Relaxed structures: InGaAlN3

In InGaAlN3, one In atom in 5 was replaced by Si or Cd. All runs used one cell of 30 atoms, in which the atoms and the lattice relaxed.

InGaAlN3 (Imm2), relaxed in PBEsol (VASP):
{"group": "Imm2", "cell": {"a": 3.257, "b": 3.259, "c": 13.906}, "sites": [["Al", "2a", 0, 0, 0.3271], ["Ga", "2a", 0, 0, 0.6749], ["In", "2a", 0, 0, 0.9982], ["N", "2b", 0, 0.5, 0.0967], ["N", "2b", 0, 0.5, 0.3989], ["N", "2b", 0, 0.5, 0.7542]]}

Si substituting for In in InGaAlN3 (Imm2), 1 in 5, relaxed in PBEsol (VASP):
30
Lattice="-6.49 3.2488 0 -3.244 -6.4956 0 4.867 1.6234 6.8251" pbc="T T T"
N -3.258 -5.12 1.117
N -6.476 1.873 1.117
N -3.233 -1.68 1.323
N -6.501 -1.567 1.323
N -3.245 1.624 1.325
Ga -1.647 -4.887 2.349
Ga -1.597 -1.609 2.349
Ga -4.867 -1.623 2.363
Ga -1.621 1.571 2.361
Ga -4.869 1.678 2.361
N -4.836 -3.269 3.444
N -4.898 0.022 3.444
N -1.622 -3.248 3.479
N -1.643 -0.034 3.504
N 1.643 0.034 3.504
Al 0.017 -3.26 4.5
Al -3.261 -3.236 4.5
Al -3.297 0.002 4.491
Al 0 0 4.489
Al -3.193 3.247 4.491
N -0.047 -1.632 5.441
N -3.245 1.624 5.434
N 0.047 1.632 5.441
N 0.245 -4.882 5.64
N -3.489 -1.614 5.64
In 1.604 -1.675 6.786
Si -4.867 -1.623 6.795
In -1.665 -1.6 6.821
In 1.665 1.6 6.821
In -1.604 1.675 6.786

Cd substituting for In in InGaAlN3 (Imm2), 1 in 5, spin-polarized, relaxed in PBEsol (VASP):
30
Lattice="-6.4948 3.2356 0 -3.2481 -6.4726 0 4.8715 1.6185 7.0336" pbc="T T T"
N -3.244 -4.828 1.42
N -6.494 -1.608 1.356
N -3.249 -1.629 1.356
N -6.498 1.591 1.42
N -3.247 1.618 1.354
Ga -1.617 -4.856 2.469
Ga -4.871 -1.618 2.457
Ga -1.632 -1.617 2.469
Ga -4.866 1.616 2.46
Ga -1.628 1.62 2.46
N -4.88 -3.236 3.574
N -1.624 -3.236 3.575
N -4.863 -0.001 3.574
N -1.624 0.008 3.574
N 1.624 -0.008 3.574
Al -3.249 -3.237 4.599
Al 0.001 -3.236 4.599
Al -3.244 -0.002 4.604
Al 0 0 4.604
Al -3.25 3.237 4.604
N -0.039 -4.853 5.562
N -3.209 -1.62 5.562
N -0.002 -1.617 5.619
N -3.247 1.618 5.621
N 0.002 1.617 5.619
In 1.62 -1.654 7.004
Cd -4.871 -1.618 6.994
In -1.654 -1.612 6.999
In 1.654 1.612 6.999
In -1.62 1.654 7.004
